Computed properties of Mg8TiSi3O16 (Pm)

This crystal was modelled from Mg2SiO4 (Pnma) by replacing 25% of the Si by Ge in an ordered pattern, then replacing Ge by Ti.

VASP relaxed the cell in r2SCAN, with PBE PAW potentials (O, Mg, Si, Ti_sv), a 520 eV cutoff, Gaussian smearing of 0.02 eV. That geometry also served for the hybrid HSE06 (VASP).

Computing times, on virtual CPUs of a shared Intel Xeon server
Method | k-points | One run
r2SCAN (VASP) | 2×4×5 | 2.8 min on 4 CPUs
revTPSS (VASP) | 2×4×5 | 14 min on 1 CPU
mTASK (VASP) | 2×4×5 | 47 min on 1 CPU
DD-r2SCANH (VASP) | 1×2×3 | 15 min on 2 CPUs
HSE06 (VASP) | 1×2×3 | 9.6 min on 2 CPUs
HSE06+BSE (VASP) | 2×4×4 | 25 min on 16 CPUs
One run is the wall time to compute the 28-atom cell from scratch, at fixed geometry with those k-points, plus any analysis of its bands, orbitals and charges, which differs between methods. One run of DD-r2SCANH (VASP) leaves out the run for its permittivity. The time of a method with +BSE in its name includes its semilocal bands and screening, but not the run whose gap it borrows.

Optical values are for the mean permittivity over polarisations, from direct transitions, broadened by 0.1 eV or more, and lack excitons, local fields and phonons. They have a k-mesh of their own (4×6×8), which can leave them a few per cent off. For HSE06 they come from its own bands, often on a coarser mesh. The onset of absorption is not the band gap. In tests on known crystals, it was typically 23% too low in PBEsol and 8% too low in r2SCAN, but 9% too high with the hybrid HSE06.

The crystal is monoclinic (Pm). Its primitive cell in POSCAR format:
Mg8TiSi3O16
1.0
10.2052 0 0.002
0 5.9822 0
0.0009 0 4.8146
O Mg Ti Si
16 8 1 3
Direct
0.5538 0.75 0.2224
0.4454 0.25 0.7752
0.9476 0.25 0.7176
0.0649 0.75 0.2666
0.9069 0.75 0.8116
0.0936 0.25 0.235
0.5875 0.25 0.2614
0.4091 0.75 0.7355
0.661 0.0325 0.7732
0.3384 0.9677 0.2222
0.8319 0.986 0.2636
0.1636 0.0324 0.7215
0.1636 0.4676 0.7215
0.8319 0.514 0.2636
0.3384 0.5323 0.2222
0.661 0.4675 0.7732
0.4991 0.4992 0.4981
0.0024 0.4969 0.0031
0.0024 0.0031 0.0031
0.4991 0.0008 0.4981
0.721 0.75 0.9921
0.278 0.25 0.0082
0.7734 0.25 0.4936
0.2269 0.75 0.5097
0.905 0.75 0.4375
0.0951 0.25 0.5724
0.5923 0.25 0.9248
0.4068 0.75 0.073

Method | Band gap (eV) | Formation energy (eV/atom) | Volume per atom (Å³) | Onset of strong absorption (10 per μm), in eV
r2SCAN | 5.18 | −3.124 | 10.50 | 5.66
HSE06 | 6.47 | n/a | n/a | 6.98

In r2SCAN the valence edge is mainly O p. The hybrid DD-r2SCANH in the program VASP disagrees on the band gap, giving 8.34 eV. Excitons were added by the Bethe-Salpeter equation (HSE06+BSE, in VASP), on PBEsol bands moved rigidly to the gap of HSE06. In tests, such excitons' binding energies lay up to 35% above those of published calculations. The ions are held still. In a polar crystal their screening weakens the real binding, at times severalfold if it is well under 1 eV. The equation's k-mesh and limited bands can put its refractive index 5% off, or 10% near the absorption edge. HSE06's gap is often 1 to 3 eV too narrow in a wide-gap crystal, and about 1 eV in a thin film, which puts the excitons too low by as much, and an index up to 15% too high. In HSE06+BSE, the lowest direct exciton's binding energy is 2.13 eV and the mean refractive index at 589 nm is 1.77. The binding energy counts from the smallest direct gap, and that exciton is dark or weak.